Trigonal Zn2WGeO6 from first principles

Zn2WGeO6 was built from Zn2SnGeO6 (R3; itself made from ZnSnO3 by substitution) by replacing Sn by W.

How was it computed?
PBEsol: plane-wave DFT (VASP), gave the structure
PET-OMAD-S: machine-learned potential, relaxed for itself

Computing times, on virtual CPUs of a shared server
Method | k-points | One run
PBEsol (VASP) | 8×8×8 | 4.5 min on 2 CPUs
PET-OMAD-S | n/a | under 1 s on 1 CPU
One run is the wall time to compute the 10-atom cell from scratch, at fixed geometry with those k-points, plus any analysis of its bands, orbitals and charges, which differs between methods.

A machine-learned potential finds that this structure, once disturbed, distorts and gains at least 45 meV per atom. Spin-orbit coupling is left out of the properties listed below, though the crystal holds W.

Where are the atoms?
data_Zn2WGeO6
_symmetry_space_group_name_H-M 'R3'
_symmetry_Int_Tables_number 146
_cell_length_a 5.292
_cell_length_b 5.292
_cell_length_c 14.674
_cell_angle_alpha 90
_cell_angle_beta 90
_cell_angle_gamma 120
loop_
_atom_site_label
_atom_site_fract_x
_atom_site_fract_y
_atom_site_fract_z
O1 0.3801 0.0428 0.2409
O2 0.3143 0.2918 0.065
Zn1 0 0 0.257
Zn2 0 0 0.7985
Ge1 0 0 0.5162
W1 0 0 0.0075

What is known of its stability?
At 0 K, PET-OMAD-S finds no imaginary vibration in a supercell of 80 atoms.

What does the calculation predict?
Property | PBEsol | PET-OMAD-S
Band gap (eV) | 1.65 | n/a
Formation energy (eV/atom) | −1.636 | n/a
Volume per atom (Å³) | 11.87 | 11.86
Bulk modulus (GPa) | n/a | 106

In PBEsol the gap is nearly direct; the valence edge is mainly O p and Ge s; the conduction edge is mainly W d.